Relaxed structures: InSb

In InSb, a fraction x of the Sb atoms was replaced by As. Every composition used one cell of 12 atoms with 6 of these sites, and the atoms and the lattice relaxed.

In3Sb2As (Cmc21), relaxed in PBEsol (VASP):
{"group": "Cmc2_1", "cell": {"a": 13.495, "b": 7.785, "c": 7.397}, "sites": [["As", "4a", 0, 0.3403, 0.3627], ["In", "4a", 0, 0.347, 0.0032], ["In", "8b", 0.1587, 0.1761, 0.4803], ["Sb", "8b", 0.1643, 0.168, 0.8618]]}
